Relaxed structures: MgLa2Y

Films of MgLa2Y with (100) faces were cut to different thicknesses. Each has the bulk's composition, and bare surfaces. Indices refer to the conventional cell of the ordered crystal (I4/mmm). On the tetragonal axes of the simpler crystal in which Y and La aren't told apart, (100) is of the type {110}. The in-plane lattice was held at the bulk's, and all atoms relaxed.

The (100) surface of MgLa2Y (C2/m), 5.2 Å film, relaxed in r2SCAN:
16
Lattice="18.1386 0.0012 0 -0.0004 5.3929 0 0 0 15.6157" pbc="T T F"
Mg 4.398 0.001 6.423
Mg 13.74 0.002 6.425
La 6.479 2.698 6.442
La 11.656 2.698 6.441
La 9.068 0.001 6.547
La 0 0.001 6.759
Y 2.51 2.697 6.763
Y 15.629 2.698 6.763
Y 6.558 0.001 8.853
Y 11.578 0.002 8.852
La 9.068 2.698 8.856
La 0 2.697 9.068
La 2.589 0.001 9.173
La 15.551 0.002 9.175
Mg 4.67 2.697 9.193
Mg 13.467 2.698 9.191

The (100) surface of MgLa2Y (C2/m), 5.2 Å film, relaxed in PBEsol:
16
Lattice="18.043 0.0022 0 -0.0001 5.2266 0 0 0 15.6157" pbc="T T F"
La 6.578 2.615 6.387
La 11.464 2.616 6.389
La 9.021 0.002 6.544
Mg 4.396 0.001 6.626
Mg 13.646 0.002 6.626
Y 2.38 2.614 6.723
Y 15.662 2.616 6.722
La 0 0 6.825
La 9.021 2.615 8.791
Y 6.64 0.001 8.893
Y 11.401 0.002 8.894
Mg 4.625 2.615 8.989
Mg 13.418 2.616 8.99
La -0.001 2.614 9.072
La 2.443 0.001 9.228
La 15.599 0.003 9.227

The (100) surface of MgLa2Y (C2/m), 7.8 Å film, relaxed in r2SCAN:
24
Lattice="18.1386 0.0012 0 -0.0004 5.3929 0 0 0 18.2289" pbc="T T F"
La 6.567 2.698 6.398
La 11.57 2.698 6.398
Mg 4.536 0.001 6.458
Mg 13.601 0.002 6.458
La 9.069 0.002 6.631
Y 2.625 2.698 6.649
Y 15.512 2.698 6.649
La -0.001 0.001 6.757
La 2.529 0.001 9.114
Y 6.621 0.001 9.114
Y 11.516 0.002 9.114
La 15.609 0.002 9.114
La -0.001 2.697 9.114
Mg 4.685 2.698 9.114
La 9.068 2.698 9.114
Mg 13.451 2.698 9.114
La -0.001 0.001 11.472
La 9.069 0.002 11.598
Y 2.625 2.698 11.58
Y 15.512 2.698 11.58
Mg 4.536 0.001 11.771
Mg 13.601 0.002 11.771
La 6.567 2.698 11.831
La 11.57 2.698 11.831

The (100) surface of MgLa2Y (C2/m), 7.8 Å film, relaxed in PBEsol:
24
Lattice="18.043 0.0022 0 -0.0001 5.2266 0 0 0 18.2289" pbc="T T F"
La 6.591 2.615 6.515
La 11.451 2.616 6.515
Mg 4.489 0.001 6.555
Mg 13.553 0.003 6.555
La 9.021 0.002 6.704
Y 2.501 2.615 6.714
Y 15.54 2.616 6.714
La -0.001 0.001 6.794
La 2.438 0.001 9.114
Y 6.625 0.002 9.114
Y 11.416 0.002 9.115
La 15.604 0.003 9.115
La -0.001 2.614 9.114
Mg 4.603 2.615 9.115
La 9.021 2.615 9.114
Mg 13.438 2.616 9.114
La -0.001 0.001 11.435
La 9.021 0.002 11.525
Y 2.502 2.615 11.515
Y 15.54 2.616 11.515
Mg 4.489 0.001 11.674
Mg 13.553 0.003 11.674
La 6.591 2.615 11.714
La 11.451 2.616 11.714

The (100) surface of MgLa2Y (C2/m), 10.5 Å film, relaxed in r2SCAN:
32
Lattice="18.1386 0.0012 0 -0.0004 5.3929 0 0 0 20.8422" pbc="T T F"
Mg 4.393 0.002 6.422
Mg 13.744 0.002 6.422
La 6.452 2.698 6.373
La 11.685 2.698 6.373
La 9.068 0.002 6.554
Y 2.506 2.698 6.569
Y 15.631 2.699 6.569
La -0.001 0.001 6.661
La 9.068 2.698 8.847
Y 6.534 0.002 9.006
Y 11.603 0.002 9.006
La -0.001 2.698 9.029
La 2.429 0.001 9.134
La 15.708 0.002 9.134
Mg 4.525 2.698 9.099
Mg 13.612 2.699 9.099
Mg 4.542 0.002 11.743
Mg 13.594 0.002 11.743
La 6.639 2.698 11.709
La 11.498 2.698 11.709
La 9.068 0.002 11.814
Y 2.533 2.698 11.836
Y 15.603 2.699 11.836
La -0.001 0.001 11.995
La 9.068 2.698 14.181
Y 6.562 0.002 14.273
Y 11.575 0.002 14.273
La -0.001 2.698 14.288
Mg 4.675 2.698 14.421
Mg 13.462 2.699 14.421
La 2.615 0.001 14.469
La 15.521 0.002 14.469

The (100) surface of MgLa2Y (C2/m), 10.5 Å film, relaxed in PBEsol:
32
Lattice="18.043 0.0022 0 -0.0001 5.2266 0 0 0 20.8422" pbc="T T F"
La 6.517 2.615 6.479
La 11.524 2.616 6.479
Mg 4.422 0.002 6.579
Mg 13.619 0.003 6.579
La 9.021 0.002 6.727
Y 2.456 2.615 6.672
Y 15.585 2.616 6.672
La -0.001 0.001 6.792
La 9.021 2.616 8.994
Y 6.581 0.002 9.102
Y 11.46 0.003 9.102
La -0.001 2.614 9.122
Mg 4.522 2.615 9.113
Mg 13.519 2.616 9.113
La 2.386 0.001 9.169
La 15.656 0.003 9.169
Mg 4.497 0.002 11.729
La 9.021 0.002 11.721
Mg 13.544 0.003 11.729
Y 2.438 2.615 11.74
La 6.634 2.615 11.673
La 11.407 2.616 11.673
Y 15.603 2.616 11.74
La -0.001 0.001 11.848
La -0.001 2.614 14.115
La 9.021 2.616 14.051
Y 6.564 0.002 14.171
Y 11.477 0.003 14.171
Mg 4.598 2.615 14.263
Mg 13.443 2.616 14.263
La 2.502 0.002 14.363
La 15.539 0.003 14.363

The (100) surface of MgLa2Y (C2/m), 13.1 Å film, relaxed in r2SCAN:
40
Lattice="18.1386 0.0012 0 -0.0004 5.3929 0 0 0 23.4555" pbc="T T F"
La 6.48 2.698 6.244
La 11.656 2.699 6.244
Mg 4.424 0.002 6.404
La 9.068 0.002 6.437
Mg 13.713 0.002 6.404
Y 2.557 2.698 6.603
Y 15.579 2.699 6.603
La -0.001 0.001 6.752
La 9.068 2.698 8.767
Y 6.599 0.002 8.949
Y 11.537 0.002 8.949
La -0.001 2.698 9.045
La 2.51 0.002 9.149
La 15.627 0.003 9.149
Mg 4.665 2.698 9.059
Mg 13.471 2.699 9.059
La -0.001 0.001 11.728
Mg 4.724 0.002 11.728
La 9.068 0.002 11.728
Mg 13.412 0.002 11.728
Y 2.683 2.698 11.728
La 6.737 2.698 11.728
La 11.399 2.699 11.728
Y 15.453 2.699 11.728
La 2.51 0.002 14.307
La 15.627 0.003 14.307
La -0.001 2.698 14.411
Mg 4.665 2.698 14.397
Mg 13.471 2.699 14.397
Y 6.599 0.002 14.507
Y 11.537 0.002 14.507
La 9.068 2.698 14.689
La -0.001 0.001 16.703
Y 2.557 2.698 16.852
Y 15.579 2.699 16.852
La 9.068 0.002 17.019
Mg 4.424 0.002 17.051
Mg 13.713 0.002 17.051
La 6.48 2.698 17.211
La 11.656 2.699 17.211

The (100) surface of MgLa2Y (C2/m), 13.1 Å film, relaxed in PBEsol:
40
Lattice="18.043 0.0022 0 -0.0001 5.2266 0 0 0 23.4555" pbc="T T F"
La 6.542 2.615 6.441
La 11.499 2.616 6.441
Mg 4.451 0.002 6.579
Mg 13.59 0.003 6.579
La 9.02 0.003 6.668
Y 2.494 2.615 6.732
Y 15.547 2.617 6.732
La -0.001 0.001 6.861
La 9.02 2.616 8.985
Y 6.617 0.002 9.086
Y 11.424 0.003 9.086
La -0.001 2.615 9.148
Mg 4.601 2.615 9.138
Mg 13.44 2.616 9.138
La 2.45 0.002 9.182
La 15.591 0.003 9.182
La -0.001 0.001 11.728
Mg 4.61 0.002 11.728
La 9.02 0.003 11.728
Mg 13.431 0.003 11.728
Y 2.532 2.615 11.728
La 6.699 2.616 11.728
La 11.342 2.616 11.728
Y 15.509 2.617 11.728
La 2.45 0.002 14.274
La 15.591 0.003 14.274
La -0.001 2.615 14.308
Mg 4.601 2.615 14.318
Mg 13.44 2.616 14.318
Y 6.617 0.002 14.37
Y 11.424 0.003 14.37
La 9.02 2.616 14.47
La -0.001 0.001 16.594
Y 2.494 2.615 16.724
Y 15.547 2.617 16.724
La 9.02 0.003 16.788
Mg 4.451 0.002 16.876
Mg 13.59 0.003 16.876
La 6.542 2.615 17.014
La 11.499 2.616 17.014
